Relaxed structures: BaYCo2O5

In BaYCo2O5, the spins of the Co atoms were started parallel, alternating in sign from one plane of Co to the next, or absent. The atoms, the lattice and the sizes of the moments relaxed in each state.

BaYCo2O5 (P4/mmm), spins ferromagnetic, relaxed in r2SCAN (VASP):
{"group": "P4/mmm", "cell": {"a": 3.889, "c": 7.347}, "sites": [["Ba", "1a", 0, 0, 0], ["Co", "2h", 0.5, 0.5, 0.2554], ["O", "1c", 0.5, 0.5, 0], ["O", "4i", 0, 0.5, 0.308], ["Y", "1b", 0, 0, 0.5]]}

BaYCo2O5 (P4/mmm), spins ferromagnetic, relaxed in PBEsol (VASP) (doubtful):
{"group": "P4/mmm", "cell": {"a": 3.776, "c": 7.305}, "sites": [["Ba", "1a", 0, 0, 0], ["Co", "2h", 0.5, 0.5, 0.2604], ["O", "1c", 0.5, 0.5, 0], ["O", "4i", 0, 0.5, 0.3067], ["Y", "1b", 0, 0, 0.5]]}

BaYCo2O5 (P4/mmm), spins alternating (001) planes, relaxed in r2SCAN (VASP):
{"group": "P4/mmm", "cell": {"a": 3.842, "c": 7.57}, "sites": [["Ba", "1a", 0, 0, 0], ["Co", "2h", 0.5, 0.5, 0.2679], ["O", "1c", 0.5, 0.5, 0], ["O", "4i", 0, 0.5, 0.3129], ["Y", "1b", 0, 0, 0.5]]}

BaYCo2O5 (P4/mmm), spins alternating (001) planes, relaxed in PBEsol (VASP):
{"group": "P4/mmm", "cell": {"a": 3.784, "c": 7.325}, "sites": [["Ba", "1a", 0, 0, 0], ["Co", "2h", 0.5, 0.5, 0.2713], ["O", "1c", 0.5, 0.5, 0], ["O", "4i", 0, 0.5, 0.3071], ["Y", "1b", 0, 0, 0.5]]}

BaYCo2O5 (P4/mmm), no spin, relaxed in r2SCAN (VASP):
{"group": "P4/mmm", "cell": {"a": 3.802, "c": 7.362}, "sites": [["Ba", "1a", 0, 0, 0], ["Co", "2h", 0.5, 0.5, 0.2612], ["O", "1c", 0.5, 0.5, 0], ["O", "4i", 0, 0.5, 0.3071], ["Y", "1b", 0, 0, 0.5]]}

BaYCo2O5 (P4/mmm), no spin, relaxed in PBEsol (VASP):
{"group": "P4/mmm", "cell": {"a": 3.768, "c": 7.323}, "sites": [["Ba", "1a", 0, 0, 0], ["Co", "2h", 0.5, 0.5, 0.2608], ["O", "1c", 0.5, 0.5, 0], ["O", "4i", 0, 0.5, 0.3074], ["Y", "1b", 0, 0, 0.5]]}
